Relaxed structures: ZrTiCr2Fe2

Biaxial strain was applied to ZrTiCr2Fe2 in the (010) plane. Positive strain is tensile. Indices refer to the conventional cell of the ordered crystal (Amm2). On the hexagonal axes of the simpler crystal in which Cr and Fe aren't told apart, (010) is of the type {11-20}. The atoms and the rest of the lattice relaxed, so that the only stress is the imposed one.

ZrTiCr2Fe2 (Amm2), -1% biaxial strain in the (010) plane, spin-polarized, relaxed in PBE:
{"group": "Amm2", "cell": {"a": 8.061, "b": 4.946, "c": 8.209}, "sites": [["Cr", "2a", 0, 0, 0.8317], ["Cr", "2b", 0.5, 0, 0.1692], ["Cr", "4d", 0, 0.2466, 0.5846], ["Fe", "4c", 0.2529, 0, 0.004], ["Fe", "4e", 0.5, 0.2455, 0.412], ["Ti", "4c", 0.1829, 0, 0.3317], ["Zr", "4c", 0.3102, 0, 0.6673]]}

ZrTiCr2Fe2 (Amm2), -2% biaxial strain in the (010) plane, spin-polarized, relaxed in PBE:
{"group": "Amm2", "cell": {"a": 7.98, "b": 4.998, "c": 8.126}, "sites": [["Cr", "2a", 0, 0, 0.8314], ["Cr", "2b", 0.5, 0, 0.1716], ["Cr", "4d", 0, 0.2461, 0.5842], ["Fe", "4c", 0.2532, 0, 0.0046], ["Fe", "4e", 0.5, 0.2459, 0.4122], ["Ti", "4c", 0.1834, 0, 0.3304], ["Zr", "4c", 0.3109, 0, 0.6672]]}

ZrTiCr2Fe2 (Amm2), -3% biaxial strain in the (010) plane, spin-polarized, relaxed in PBE:
{"group": "Amm2", "cell": {"a": 7.898, "b": 5.048, "c": 8.043}, "sites": [["Cr", "2a", 0, 0, 0.831], ["Cr", "2b", 0.5, 0, 0.1736], ["Cr", "4d", 0, 0.2456, 0.5838], ["Fe", "4c", 0.2532, 0, 0.0053], ["Fe", "4e", 0.5, 0.246, 0.4123], ["Ti", "4c", 0.184, 0, 0.3292], ["Zr", "4c", 0.3114, 0, 0.6671]]}

ZrTiCr2Fe2 (Amm2), -3% biaxial strain in the (010) plane, other dimensions held, spin-polarized, relaxed in PBE:
{"group": "Amm2", "cell": {"a": 7.898, "b": 4.898, "c": 8.043}, "sites": [["Cr", "2a", 0, 0, 0.8313], ["Cr", "2b", 0.5, 0, 0.1712], ["Cr", "4d", 0, 0.246, 0.5845], ["Fe", "4c", 0.2529, 0, 0.0042], ["Fe", "4e", 0.5, 0.2455, 0.412], ["Ti", "4c", 0.1843, 0, 0.3312], ["Zr", "4c", 0.3112, 0, 0.6668]]}
